Relaxed structures: TiPt2S2Se4

Shear strain was applied to TiPt2S2Se4 between [100] and [010]. The strain is the decrease of the right angle between them, in hundredths of a radian. Indices refer to the conventional cell of the ordered crystal (Cm). Only the atoms relaxed in the strained cells.

TiPt2S2Se4 (Cm), +1.5% shear strain between [100] and [010], relaxed in HSE06+D3 (VASP):
9
Lattice="0.027 3.5865 0 -0.0093 0 5.7682 9.0502 -1.7254 -0.013" pbc="T T T"
Ti 5.806 0.067 0
Se 2.085 0.014 1.223
Se 8.087 0.07 1.335
Se 5.094 1.846 1.63
S 4.001 0.011 4.309
Se 1.071 1.789 4.348
S 6.965 1.848 4.536
Pt 3.179 1.801 5.703
Pt 9.052 1.86 5.693

TiPt2S2Se4 (Cm), +1.5% shear strain between [100] and [010], relaxed in rev-vdW-DF2 (VASP):
9
Lattice="0.0271 3.6222 0 0.0036 0 5.6053 9.1138 -1.7426 0.007" pbc="T T T"
Ti 5.797 0.044 0.01
Se 2.105 0.022 1.247
Se 8.124 0.074 1.377
Se 5.165 1.857 1.683
S 4.041 0.02 4.107
Se 1.098 1.813 4.156
S 7.011 1.856 4.387
Pt 3.256 1.829 5.548
Pt 9.126 1.883 5.547

TiPt2S2Se4 (Cm), +1.5% shear strain between [100] and [010], relaxed in r2SCAN+D3(BJ) (VASP):
9
Lattice="0.0271 3.6041 0.0001 0.0116 0 5.7011 9.0898 -1.7339 0.0201" pbc="T T T"
Se 2.089 0.017 1.247
Se 8.116 0.072 1.384
Se 5.123 1.852 1.651
S 4.035 0.014 4.242
Se 1.095 1.801 4.276
S 7.024 1.852 4.482
Ti 5.839 0.058 5.71
Pt 3.221 1.814 5.652
Pt 9.113 1.871 5.664

TiPt2S2Se4 (Cm), +3% shear strain between [100] and [010], relaxed in HSE06+D3 (VASP):
9
Lattice="0.0539 3.5865 -0.0001 -0.0093 0 5.7682 9.0367 -1.6576 -0.0129" pbc="T T T"
Ti 5.811 0.138 -0.005
Se 2.084 0.026 1.226
Se 8.087 0.139 1.337
Se 5.107 1.9 1.626
S 3.999 0.02 4.312
Se 1.083 1.784 4.349
S 6.98 1.904 4.533
Pt 3.19 1.808 5.704
Pt 9.065 1.926 5.694

TiPt2S2Se4 (Cm), +3% shear strain between [100] and [010], relaxed in rev-vdW-DF2 (VASP):
9
Lattice="0.0543 3.6222 0 0.0036 0 5.6053 9.1002 -1.6741 0.007" pbc="T T T"
Ti 5.798 0.088 0.009
Se 2.104 0.045 1.247
Se 8.124 0.149 1.378
Se 5.179 1.904 1.682
S 4.041 0.039 4.107
Se 1.111 1.814 4.156
S 7.025 1.902 4.387
Pt 9.085 -1.668 5.548
Pt 3.269 1.847 5.548

TiPt2S2Se4 (Cm), +3% shear strain between [100] and [010], relaxed in r2SCAN+D3(BJ) (VASP):
9
Lattice="0.0541 3.6041 0.0001 0.0116 0 5.7011 9.0763 -1.6657 0.02" pbc="T T T"
Se 2.088 0.033 1.248
Se 8.116 0.143 1.385
Se 5.136 1.903 1.648
S 4.034 0.028 4.244
Se 1.108 1.799 4.277
S 7.039 1.903 4.48
Ti 5.842 0.117 5.707
Pt 3.233 1.825 5.653
Pt 9.126 1.94 5.665

TiPt2S2Se4 (Cm), +4.5% shear strain between [100] and [010], relaxed in HSE06+D3 (VASP):
9
Lattice="0.0809 3.5865 -0.0001 -0.0093 0 5.7682 9.0233 -1.5897 -0.0129" pbc="T T T"
Se 2.05 -0.027 1.261
Se 8.067 0.164 1.366
Se 5.121 2.008 1.568
S 3.997 -0.038 4.399
Se 1.069 1.725 4.375
S 7.022 2.05 4.432
Ti 5.915 0.396 5.702
Pt 3.165 1.754 5.727
Pt 9.058 1.951 5.712

TiPt2S2Se4 (Cm), +4.5% shear strain between [100] and [010], relaxed in rev-vdW-DF2 (VASP):
9
Lattice="0.0814 3.6222 0.0001 0.0036 0 5.6053 9.0867 -1.6055 0.007" pbc="T T T"
Ti 5.802 0.135 0.006
Se 2.103 0.066 1.248
Se 8.126 0.223 1.38
Se 5.192 1.951 1.68
S 4.039 0.057 4.109
Se 1.124 1.815 4.156
S 7.04 1.947 4.385
Pt 9.071 -1.596 5.548
Pt 3.28 1.863 5.549

TiPt2S2Se4 (Cm), +4.5% shear strain between [100] and [010], relaxed in r2SCAN+D3(BJ) (VASP):
9
Lattice="0.0812 3.6041 0.0002 0.0116 0 5.7011 9.0627 -1.5976 0.02" pbc="T T T"
Se 2.085 0.043 1.252
Se 8.116 0.211 1.389
Se 5.149 1.958 1.642
S 4.032 0.037 4.251
Se 1.119 1.793 4.278
S 7.055 1.958 4.474
Ti 5.851 0.196 5.7
Pt 3.242 1.83 5.655
Pt 9.139 2.006 5.667
